Relaxed structures: ScTaO4

In ScTaO4, one Sc atom in 4 was replaced by Cd, Sn or Lu. All runs used one cell of 24 atoms, in which the atoms and the lattice relaxed.

ScTaO4 (P2/c), relaxed in r2SCAN+D3(BJ)-ATM:
{"group": "P2/c", "cell": {"a": 4.8, "b": 5.675, "c": 5.101, "beta": 91.42}, "sites": [["O", "4g", 0.2359, 0.1149, 0.094], ["O", "4g", 0.2819, 0.3938, 0.5643], ["Sc", "2e", 0, 0.1776, 0.75], ["Ta", "2f", 0.5, 0.3217, 0.25]]}

Cd substituting for Sc in ScTaO4 (P2/c), 1 in 4, spin-polarized, relaxed in r2SCAN:
24
Lattice="-4.699 0 -5.1296 4.9803 0 -5.1559 4.8396 -5.7418 -0.0131" pbc="T T T"
Ta 2.666 -3.835 -9.006
Sc 0.25 -1.021 -9.018
O 3.886 -5.109 -8.311
O 3.703 -2.274 -8.045
O 1.595 -3.5 -7.362
O 1.379 -0.741 -7.298
Cd 5.015 -4.734 -6.442
Ta 2.606 -1.861 -6.419
O 3.863 -0.655 -5.665
O -1.028 -0.741 -5.559
O -1.244 -3.5 -5.495
O 3.591 -3.413 -5.434
O 6.328 -2.274 -4.838
O 1.488 -2.23 -4.821
O 1.265 -5.056 -4.656
O 6.145 -5.109 -4.572
Ta 2.525 -3.887 -3.864
Sc 0.102 -1.021 -3.838
O 3.786 -5.056 -3.071
O 3.562 -2.23 -2.906
O 1.46 -3.413 -2.294
O 1.188 -0.655 -2.062
Sc 4.875 -4.722 -1.299
Ta 2.445 -1.861 -1.309

Cd substituting for Sc in ScTaO4 (P2/c), 1 in 4, spin-polarized, relaxed in PBEsol:
24
Lattice="-4.6918 0 -5.117 4.9667 0 -5.1377 4.8292 -5.7244 -0.0103" pbc="T T T"
Ta 2.655 -3.831 -8.978
Sc 0.24 -1.016 -8.992
O 3.882 -5.096 -8.287
O 3.692 -2.263 -8.024
O 1.59 -3.492 -7.331
O 1.367 -0.738 -7.279
Cd 5.001 -4.728 -6.419
Ta 2.601 -1.857 -6.402
O 3.857 -0.646 -5.646
O -1.247 -3.492 -5.487
O -1.024 -0.738 -5.539
O 3.588 -3.401 -5.421
O 6.31 -2.263 -4.815
O 1.484 -2.225 -4.801
O 6.12 -5.096 -4.552
O 1.257 -5.043 -4.644
Ta 2.518 -3.871 -3.851
Sc 0.103 -1.016 -3.826
O 3.779 -5.043 -3.057
O 3.551 -2.225 -2.9
O 1.448 -3.401 -2.281
O 1.178 -0.646 -2.056
Sc 4.864 -4.708 -1.292
Ta 2.434 -1.857 -1.3

Cd substituting for Sc in ScTaO4 (P2/c), 1 in 4, spin-polarized, relaxed in r2SCAN+D3(BJ)-ATM:
24
Lattice="-4.6905 0 -5.1187 4.9719 0 -5.1454 4.8312 -5.7251 -0.0133" pbc="T T T"
Ta 2.662 -3.826 -8.988
Sc 0.25 -1.023 -9.001
O 3.879 -5.1 -8.289
O 3.7 -2.27 -8.026
O 1.589 -3.485 -7.349
O 1.379 -0.73 -7.285
Cd 5.007 -4.719 -6.428
Ta 2.601 -1.852 -6.405
O 3.855 -0.647 -5.651
O -1.238 -3.485 -5.481
O -1.027 -0.73 -5.545
O 3.59 -3.401 -5.42
O 6.314 -2.27 -4.831
O 1.483 -2.229 -4.814
O 6.135 -5.1 -4.568
O 1.264 -5.048 -4.649
Ta 2.521 -3.88 -3.856
Sc 0.102 -1.023 -3.829
O 3.778 -5.048 -3.062
O 3.559 -2.229 -2.898
O 1.452 -3.401 -2.291
O 1.187 -0.647 -2.061
Sc 4.866 -4.704 -1.296
Ta 2.441 -1.852 -1.307

Cd substituting for Sc in ScTaO4 (P2/c), 1 in 4, spin-polarized, relaxed in HSE06:
24
Lattice="-4.6865 0 -5.1209 4.9675 0 -5.1476 4.827 -5.7441 -0.0133" pbc="T T T"
Ta 2.659 -3.815 -8.992
Sc 0.251 -1.015 -9.003
O 3.876 -5.103 -8.286
O 3.688 -2.271 -8.035
O 1.591 -3.498 -7.353
O 1.377 -0.742 -7.281
Cd 5.003 -4.751 -6.431
Ta 2.597 -1.869 -6.399
O 3.853 -0.663 -5.651
O -1.026 -0.742 -5.555
O -1.24 -3.498 -5.483
O 3.581 -3.421 -5.432
O 6.317 -2.271 -4.827
O 1.488 -2.234 -4.809
O 1.262 -5.055 -4.647
O 6.129 -5.103 -4.576
Ta 2.519 -3.888 -3.857
Sc 0.1 -1.015 -3.833
O 3.776 -5.055 -3.068
O 3.55 -2.234 -2.906
O 1.456 -3.421 -2.283
O 1.185 -0.663 -2.064
Sc 4.862 -4.733 -1.297
Ta 2.441 -1.869 -1.315

Sn substituting for Sc in ScTaO4 (P2/c), 1 in 4, relaxed in r2SCAN:
24
Lattice="-4.6931 0 -5.1282 4.9725 0 -5.1526 4.8328 -5.7083 -0.0122" pbc="T T T"
Ta 2.661 -3.834 -9.002
Sc 0.231 -1.027 -9.044
O 3.904 -5.068 -8.247
O 3.691 -2.26 -8.033
O 1.581 -3.474 -7.37
O 1.334 -0.673 -7.262
Sn 5.007 -4.711 -6.438
Ta 2.575 -1.846 -6.425
O 3.838 -0.657 -5.664
O -0.984 -0.673 -5.589
O -1.232 -3.474 -5.481
O 3.611 -3.422 -5.45
O 6.324 -2.26 -4.842
O 1.482 -2.232 -4.82
O 1.264 -5.04 -4.66
O 6.111 -5.068 -4.629
Ta 2.521 -3.871 -3.861
Sc 0.118 -1.027 -3.807
O 3.778 -5.04 -3.063
O 3.56 -2.232 -2.903
O 1.431 -3.422 -2.273
O 1.205 -0.657 -2.059
Sc 4.868 -4.69 -1.297
Ta 2.467 -1.846 -1.298

Sn substituting for Sc in ScTaO4 (P2/c), 1 in 4, relaxed in PBEsol:
24
Lattice="-4.6884 0 -5.1131 4.9702 0 -5.1398 4.8293 -5.6961 -0.0134" pbc="T T T"
Ta 2.661 -3.824 -8.978
Sc 0.23 -1.027 -9.027
O 3.901 -5.069 -8.239
O 3.694 -2.259 -8.012
O 1.585 -3.469 -7.343
O 1.333 -0.677 -7.257
Sn 5.005 -4.699 -6.421
Ta 2.574 -1.841 -6.409
O 3.841 -0.648 -5.654
O -0.98 -0.677 -5.559
O -1.233 -3.469 -5.473
O 3.608 -3.402 -5.431
O 6.317 -2.259 -4.831
O 1.482 -2.224 -4.804
O 6.11 -5.069 -4.604
O 1.26 -5.03 -4.648
Ta 2.52 -3.861 -3.851
Sc 0.122 -1.027 -3.789
O 3.781 -5.03 -3.055
O 3.559 -2.224 -2.899
O 1.432 -3.402 -2.272
O 1.199 -0.648 -2.049
Sc 4.865 -4.677 -1.295
Ta 2.467 -1.841 -1.294

Sn substituting for Sc in ScTaO4 (P2/c), 1 in 4, relaxed in r2SCAN+D3(BJ)-ATM:
24
Lattice="-4.6861 0 -5.1176 4.9657 0 -5.1425 4.8259 -5.6919 -0.0125" pbc="T T T"
Ta 2.658 -3.826 -8.984
Sc 0.231 -1.027 -9.026
O 3.897 -5.059 -8.226
O 3.689 -2.257 -8.015
O 1.576 -3.46 -7.358
O 1.332 -0.665 -7.249
Sn 5.001 -4.693 -6.425
Ta 2.571 -1.837 -6.413
O 3.831 -0.649 -5.651
O -0.983 -0.665 -5.576
O -1.227 -3.46 -5.467
O 3.609 -3.41 -5.439
O 6.312 -2.257 -4.835
O 1.478 -2.23 -4.812
O 1.263 -5.031 -4.652
O 6.104 -5.059 -4.624
Ta 2.518 -3.863 -3.854
Sc 0.118 -1.027 -3.799
O 3.773 -5.031 -3.055
O 3.558 -2.23 -2.895
O 1.427 -3.41 -2.269
O 1.204 -0.649 -2.057
Sc 4.861 -4.672 -1.295
Ta 2.465 -1.837 -1.295

Sn substituting for Sc in ScTaO4 (P2/c), 1 in 4, relaxed in HSE06:
24
Lattice="-4.6885 0 -5.122 4.9736 0 -5.1518 4.831 -5.7048 -0.0149" pbc="T T T"
Ta 2.665 -3.827 -8.997
Sc 0.238 -1.02 -9.035
O 3.906 -5.063 -8.25
O 3.69 -2.258 -8.03
O 1.591 -3.474 -7.363
O 1.339 -0.682 -7.257
Sn 5.009 -4.708 -6.436
Ta 2.578 -1.85 -6.421
O 3.843 -0.664 -5.664
O -0.982 -0.682 -5.585
O -1.235 -3.474 -5.479
O 3.604 -3.417 -5.446
O 6.328 -2.258 -4.842
O 1.486 -2.228 -4.816
O 1.265 -5.03 -4.656
O 6.112 -5.063 -4.622
Ta 2.522 -3.862 -3.86
Sc 0.118 -1.02 -3.807
O 3.779 -5.03 -3.065
O 3.559 -2.228 -2.904
O 1.441 -3.417 -2.274
O 1.202 -0.664 -2.056
Sc 4.867 -4.693 -1.299
Ta 2.467 -1.85 -1.299

Lu substituting for Sc in ScTaO4 (P2/c), 1 in 4, relaxed in r2SCAN:
24
Lattice="-4.7032 0 -5.1152 5.0034 0 -5.1585 4.8533 -5.7013 -0.0217" pbc="T T T"
Ta 2.689 -3.865 -9
Sc 0.252 -1.033 -9.03
O 3.93 -5.08 -8.271
O 3.73 -2.276 -8.018
O 1.606 -3.473 -7.375
O 1.362 -0.682 -7.272
Lu 5.041 -4.637 -6.443
Ta 2.592 -1.832 -6.429
O 3.869 -0.655 -5.671
O -0.986 -0.682 -5.57
O -1.231 -3.473 -5.467
O 3.61 -3.398 -5.432
O 6.352 -2.276 -4.867
O 1.495 -2.225 -4.827
O 1.28 -5.033 -4.655
O 6.152 -5.08 -4.614
Ta 2.539 -3.862 -3.863
Sc 0.123 -1.033 -3.812
O 3.799 -5.033 -3.072
O 3.584 -2.225 -2.9
O 1.469 -3.398 -2.295
O 1.209 -0.655 -2.056
Sc 4.891 -4.679 -1.306
Ta 2.487 -1.832 -1.298

Lu substituting for Sc in ScTaO4 (P2/c), 1 in 4, relaxed in PBEsol:
24
Lattice="-4.6935 0 -5.098 4.9936 0 -5.1417 4.8436 -5.6832 -0.0219" pbc="T T T"
Ta 2.684 -3.851 -8.971
Sc 0.251 -1.03 -9.003
O 3.926 -5.071 -8.244
O 3.725 -2.269 -7.994
O 1.602 -3.462 -7.347
O 1.354 -0.676 -7.254
Lu 5.031 -4.625 -6.422
Ta 2.587 -1.825 -6.408
O 3.866 -0.646 -5.652
O -1.226 -3.462 -5.452
O -0.979 -0.676 -5.546
O 3.606 -3.385 -5.417
O 6.337 -2.269 -4.849
O 1.491 -2.219 -4.807
O 6.136 -5.071 -4.6
O 1.273 -5.022 -4.642
Ta 2.534 -3.85 -3.851
Sc 0.124 -1.03 -3.797
O 3.796 -5.022 -3.06
O 3.578 -2.219 -2.894
O 1.463 -3.385 -2.284
O 1.203 -0.646 -2.049
Sc 4.881 -4.664 -1.302
Ta 2.482 -1.825 -1.293

Lu substituting for Sc in ScTaO4 (P2/c), 1 in 4, relaxed in r2SCAN+D3(BJ)-ATM:
24
Lattice="-4.6965 0 -5.104 4.9993 0 -5.15 4.8479 -5.6842 -0.023" pbc="T T T"
Ta 2.689 -3.857 -8.984
Sc 0.254 -1.034 -9.013
O 3.927 -5.072 -8.254
O 3.731 -2.274 -8
O 1.604 -3.459 -7.364
O 1.363 -0.673 -7.262
Lu 5.037 -4.617 -6.432
Ta 2.59 -1.822 -6.418
O 3.866 -0.647 -5.66
O -0.985 -0.673 -5.556
O -1.225 -3.459 -5.453
O 3.61 -3.383 -5.419
O 6.343 -2.274 -4.863
O 1.491 -2.223 -4.821
O 6.147 -5.072 -4.61
O 1.28 -5.024 -4.649
Ta 2.538 -3.854 -3.857
Sc 0.124 -1.034 -3.804
O 3.795 -5.024 -3.065
O 3.584 -2.223 -2.892
O 1.465 -3.383 -2.295
O 1.209 -0.647 -2.054
Sc 4.886 -4.661 -1.305
Ta 2.485 -1.822 -1.296

Lu substituting for Sc in ScTaO4 (P2/c), 1 in 4, relaxed in HSE06:
24
Lattice="-4.6978 0 -5.1157 4.9997 0 -5.1608 4.8487 -5.7037 -0.0226" pbc="T T T"
Ta 2.688 -3.857 -9.003
Sc 0.253 -1.024 -9.034
O 3.93 -5.075 -8.285
O 3.723 -2.275 -8.025
O 1.613 -3.479 -7.372
O 1.36 -0.695 -7.275
Lu 5.037 -4.647 -6.445
Ta 2.59 -1.841 -6.432
O 3.869 -0.664 -5.679
O -0.983 -0.695 -5.571
O -1.236 -3.479 -5.474
O 3.601 -3.4 -5.436
O 6.352 -2.275 -4.866
O 1.5 -2.221 -4.824
O 1.277 -5.024 -4.653
O 6.145 -5.075 -4.606
Ta 2.538 -3.853 -3.865
Sc 0.125 -1.024 -3.812
O 3.798 -5.024 -3.077
O 3.575 -2.221 -2.906
O 1.474 -3.4 -2.294
O 1.206 -0.664 -2.051
Sc 4.886 -4.692 -1.307
Ta 2.485 -1.841 -1.298
